Relaxed structures: Ga3AlAs4

One point defect at a time was put into Ga3AlAs4: As vacancy (site 2 of 4); Li interstitial. The perfect cell has 32 atoms. Its lattice was held, and the atoms relaxed.

A neutral As vacancy (site 2 of 4) in Ga3AlAs4 (Pm), 32-atom cell, spin-polarized, relaxed in PBE (GPAW):
31
Lattice="-7.0258 -6.685 0 -7.0297 6.685 0 0.0019 -6.685 -8.1311" pbc="T T T"
As -8.143 -10.851 -8.059
Ga -5.845 -3.286 -8.099
Al -4.745 -6.716 -6.172
Ga -9.401 -3.311 -6.155
As -9.395 -7.498 -6.063
As -11.724 -4.208 -6.101
As -4.696 -4.208 -6.096
As -9.397 -0.813 -6.133
Al -11.772 -6.716 -6.025
Ga -2.374 -3.311 -6.041
Ga -8.089 -6.694 -4.058
As -8.145 -4.166 -4.138
Ga -12.873 -3.286 -4.097
As -5.673 -7.476 -3.984
As -1.163 -4.176 -4.038
Ga -5.796 -3.299 -4.038
As -6.043 -0.804 -4.014
Ga -8.568 -0.032 -3.825
As -4.6 -4.209 -2.033
Ga -9.352 -3.843 -2.033
Ga -2.305 -3.236 -2.033
As -2.35 -0.749 -2.033
Al -11.163 -0.009 -2.033
Al -4.758 -0.029 -2.033
As -4.749 2.491 -2.033
Ga -8.568 -0.032 -0.241
As -12.703 -0.791 -0.082
As -6.043 -0.804 -0.051
Ga -5.796 -3.299 -0.027
Ga -1.063 -0.009 -0.008
As -8.193 2.509 -0.027

A neutral Li interstitial in Ga3AlAs4 (Pm), 32-atom cell, relaxed in PBE (GPAW):
33
Lattice="-7.0258 -6.685 0 -7.0297 6.685 0 0.0019 -6.685 -8.1311" pbc="T T T"
Ga -8.189 -6.668 -8.122
As -8.187 -4.158 -8.114
As -9.366 -7.513 -6.098
Al -11.689 -6.689 -6.098
Al -4.707 -6.674 -6.098
As -11.787 -4.215 -6.098
As -4.689 -4.186 -6.098
Ga -9.477 -3.381 -6.098
Ga -2.347 -3.331 -6.098
Li -7.041 -2.122 -6.098
As -9.394 -0.829 -6.098
As -5.839 -7.512 -4.062
Ga -8.189 -6.668 -4.075
As -8.187 -4.158 -4.082
As -1.185 -4.169 -4.064
Ga -12.908 -3.327 -4.064
As -5.841 -0.846 -4.063
Ga -5.796 -3.395 -3.982
Ga -8.215 0.022 -4.042
As -4.653 2.465 -2.096
As -4.652 -4.22 -1.97
Ga -9.349 -3.33 -2.043
Ga -2.321 -3.33 -2.022
As -9.374 -0.831 -2.016
As -2.346 -0.831 -2.05
Al -11.7 -0.013 -2.04
Al -4.672 -0.013 -2.026
Ga -5.798 3.29 -0.084
As -8.212 -4.169 -0.001
Ga -5.88 -3.327 -0.001
As -12.869 -0.846 -0.003
As -5.841 -0.827 -0.003
Ga -1.187 0.022 -0.024
